Relaxed structures: HfMoN2

One point defect at a time was put into HfMoN2: N-on-Mo antisite; N-on-Hf antisite; B interstitial. The perfect cell has 32 atoms. Its lattice was held, and the atoms relaxed.

HfMoN2 (P-6m2), relaxed in r2SCAN:
{"group": "P-6m2", "cell": {"a": 3.621, "c": 4.438}, "sites": [["Hf", "1a", 0, 0, 0], ["Mo", "1f", "2/3", "1/3", 0.5], ["N", "1b", 0, 0, 0.5], ["N", "1e", "2/3", "1/3", 0]]}

A neutral N-on-Mo antisite in HfMoN2 (P-6m2), 32-atom cell, relaxed in r2SCAN:
32
Lattice="7.2413 0 0 -3.6206 6.2711 0 0 0 8.8754" pbc="T T T"
Mo 5.54 0.81 1.956
N -0.169 2.242 1.956
N 2.862 2.439 1.956
N 4.323 2.5 1.956
Mo -0.05 4.173 1.956
Mo 3.588 4.404 1.956
N -1.738 5.093 1.956
N 1.672 5.103 1.956
Hf 3.524 2.027 3.999
Hf -0.043 1.97 4.1
Hf -1.878 5.206 4.137
N 1.769 0.994 4.233
N 5.335 0.988 4.156
N -0.045 4.099 4.159
N 3.564 4.1 4.161
Hf 1.772 5.171 4.261
Mo 1.685 0.952 6.394
Mo 5.422 1.031 6.394
N -0.027 1.992 6.394
N 3.521 1.988 6.394
Mo -0.178 4.015 6.394
Mo 3.647 4.151 6.394
N 1.67 5.121 6.394
N -1.839 5.209 6.394
Hf 1.772 5.171 8.526
N 1.769 0.994 8.554
N 5.335 0.988 8.632
N -0.045 4.099 8.629
N 3.564 4.1 8.626
Hf -0.043 1.97 8.688
Hf -1.878 5.206 8.65
Hf 3.524 2.027 8.788

A neutral N-on-Mo antisite in HfMoN2 (P-6m2), 32-atom cell, relaxed in PBEsol:
32
Lattice="7.2197 0 0 -3.6098 6.2524 0 0 0 8.7674" pbc="T T T"
Mo 5.51 0.821 1.932
N -0.188 2.228 1.932
N 2.842 2.43 1.932
N 4.291 2.483 1.932
Mo -0.054 4.161 1.932
Mo 3.575 4.379 1.932
N -1.751 5.073 1.932
N 1.672 5.088 1.932
Hf 3.515 2.017 3.973
N 5.335 0.99 4.109
Hf -0.036 1.971 4.068
N -0.051 4.085 4.111
N 3.557 4.098 4.111
Hf -1.864 5.193 4.097
N 1.764 0.989 4.168
Hf 1.758 5.155 4.176
Mo 1.714 0.962 6.316
Mo 5.382 1.006 6.316
N -0.032 1.978 6.316
N 3.533 1.989 6.316
Mo -0.138 4.031 6.316
Mo 3.598 4.108 6.316
N 1.707 5.12 6.316
N -1.857 5.181 6.316
N 1.764 0.989 8.464
N 5.335 0.99 8.523
N -0.051 4.085 8.521
N 3.557 4.098 8.521
Hf -1.864 5.193 8.535
Hf 1.758 5.155 8.456
Hf -0.036 1.971 8.564
Hf 3.515 2.017 8.659

A neutral N-on-Hf antisite in HfMoN2 (P-6m2), 32-atom cell, relaxed in r2SCAN:
{"group": "P-6m2", "cell": {"a": 7.241, "c": 8.875}, "sites": [["Hf", "1b", 0, 0, 0.5], ["Hf", "3j", 0.0161, 0.508, 0], ["Hf", "3k", 0.0005, 0.5003, 0.5], ["Mo", "2i", "2/3", "1/3", 0.2493], ["Mo", "6n", 0.1643, 0.3286, 0.2388], ["N", "1a", 0, 0, 0], ["N", "1e", "2/3", "1/3", 0], ["N", "1f", "2/3", "1/3", 0.5], ["N", "2g", 0, 0, 0.2603], ["N", "3j", 0.1143, 0.2286, 0], ["N", "3k", 0.1675, 0.335, 0.5], ["N", "6n", 0.0029, 0.5015, 0.248]]}

A neutral N-on-Hf antisite in HfMoN2 (P-6m2), 32-atom cell, relaxed in PBEsol:
{"group": "P-6m2", "cell": {"a": 7.22, "c": 8.767}, "sites": [["Hf", "1b", 0, 0, 0.5], ["Hf", "3j", 0.0145, 0.5072, 0], ["Hf", "3k", 0.0002, 0.5001, 0.5], ["Mo", "2i", "2/3", "1/3", 0.2484], ["Mo", "6n", 0.163, 0.326, 0.2426], ["N", "1a", 0, 0, 0], ["N", "1e", "2/3", "1/3", 0], ["N", "1f", "2/3", "1/3", 0.5], ["N", "2g", 0, 0, 0.2569], ["N", "3j", 0.1144, 0.2288, 0], ["N", "3k", 0.1673, 0.3346, 0.5], ["N", "6n", 0.0048, 0.5024, 0.248]]}

A neutral B interstitial in HfMoN2 (P-6m2), 32-atom cell, relaxed in r2SCAN:
33
Lattice="7.2413 0 0 -3.6206 6.2711 0 0 0 8.8754" pbc="T T T"
N -1.222 2.796 1.563
N 2 5.116 1.94
Mo 5.284 0.842 1.991
Mo 1.705 1.106 1.98
B -0.046 2.117 1.992
N 3.519 2.073 1.981
Mo 3.69 4.141 1.983
Mo 0.102 4.41 1.991
N -1.846 5.323 1.981
N 1.852 1.021 4.188
N 5.493 1.058 4.158
Hf 3.657 2.055 4.18
N 0.02 4.121 4.158
N 3.644 4.167 4.19
Hf -1.761 5.212 4.18
Hf 1.827 5.216 4.235
Hf 0.042 2.066 4.397
Mo 1.959 0.96 6.424
Mo 5.358 1.031 6.388
N 3.629 2.073 6.423
Mo 3.793 4.081 6.4
Mo -0.024 4.251 6.388
N -1.791 5.227 6.423
N 1.939 5.152 6.382
N 0.093 2.037 6.464
Hf 1.92 5.162 8.527
N 5.47 0.939 8.61
N 1.824 1.038 8.637
Hf -0.009 2.096 8.558
N 3.732 4.116 8.643
N 0.112 4.2 8.61
Hf 3.684 2.02 8.67
Hf -1.718 5.206 8.67

A neutral B interstitial in HfMoN2 (P-6m2), 32-atom cell, relaxed in PBEsol:
33
Lattice="7.2197 0 0 -3.6098 6.2524 0 0 0 8.7674" pbc="T T T"
N -1.284 2.826 1.498
Mo 1.685 1.111 1.95
N 2.011 5.092 1.919
Mo 5.3 0.84 1.974
N 3.52 2.021 1.961
B -0.097 2.14 1.973
Mo 3.72 4.104 1.95
Mo 0.118 4.368 1.974
N -1.795 5.32 1.961
N 1.806 1.041 4.131
N 5.445 1.025 4.12
Hf 3.626 2.033 4.138
N 3.705 4.113 4.14
N 0.03 4.151 4.12
Hf -1.753 5.222 4.138
Hf 1.883 5.165 4.152
Hf 0.017 2.074 4.307
Mo 1.886 0.995 6.343
Mo 5.386 0.987 6.314
N 3.645 2.049 6.348
Mo 3.736 4.095 6.333
Mo 0.033 4.221 6.314
N 1.922 5.143 6.31
N -1.757 5.198 6.348
N 0.04 2.061 6.375
N 5.429 0.924 8.508
N 1.784 1.054 8.532
Hf -0.037 2.105 8.462
N 3.758 4.083 8.539
N 0.109 4.215 8.508
Hf 1.943 5.131 8.471
Hf 3.657 2.008 8.558
Hf -1.715 5.208 8.558
